Relaxed structures: Pd3In2PCl

In Pd3In2PCl, one P atom in 4 was replaced by N or S. All runs used one cell of 28 atoms, in which the atoms and the lattice relaxed.

Pd3In2PCl (R3m), relaxed in PBEsol (Quantum ESPRESSO):
{"group": "R3m", "cell": {"a": 5.705, "c": 13.814}, "sites": [["Cl", "3a", 0, 0, 0.2958], ["In", "3a", 0, 0, 0.515], ["In", "3a", 0, 0, 0.9964], ["P", "3a", 0, 0, 0.7136], ["Pd", "9b", 0.0005, 0.5003, 0.493]]}

N substituting for P in Pd3In2PCl (R3m), 1 in 4, relaxed in PBEsol (Quantum ESPRESSO):
{"group": "R3m", "cell": {"a": 11.419, "c": 13.592}, "sites": [["Cl", "3a", 0, 0, 0.7021], ["Cl", "9b", 0.0144, 0.5072, 0.7071], ["In", "3a", 0, 0, 0.0082], ["In", "3a", 0, 0, 0.4472], ["In", "9b", 0.0007, 0.5004, 0.488], ["In", "9b", 0.1729, 0.3457, 0.3373], ["N", "3a", 0, 0, 0.2762], ["P", "9b", 0.0049, 0.5025, 0.2865], ["Pd", "9b", 0.0801, 0.1601, 0.186], ["Pd", "9b", 0.1663, 0.0831, 0.8429], ["Pd", "18c", 0.0839, 0.4169, 0.1705]]}

S substituting for P in Pd3In2PCl (R3m), 1 in 4, relaxed in PBEsol (Quantum ESPRESSO):
{"group": "R3m", "cell": {"a": 11.431, "c": 13.81}, "sites": [["Cl", "3a", 0, 0, 0.7052], ["Cl", "9b", 0.0012, 0.5006, 0.7045], ["In", "3a", 0, 0, 0.0036], ["In", "3a", 0, 0, 0.4906], ["In", "9b", 0.0005, 0.5003, 0.4853], ["In", "9b", 0.169, 0.338, 0.3362], ["P", "9b", 0.0009, 0.5005, 0.2866], ["Pd", "9b", 0.0839, 0.1677, 0.1707], ["Pd", "9b", 0.1668, 0.0834, 0.8419], ["Pd", "18c", 0.001, 0.2504, 0.5064], ["S", "3a", 0, 0, 0.2862]]}
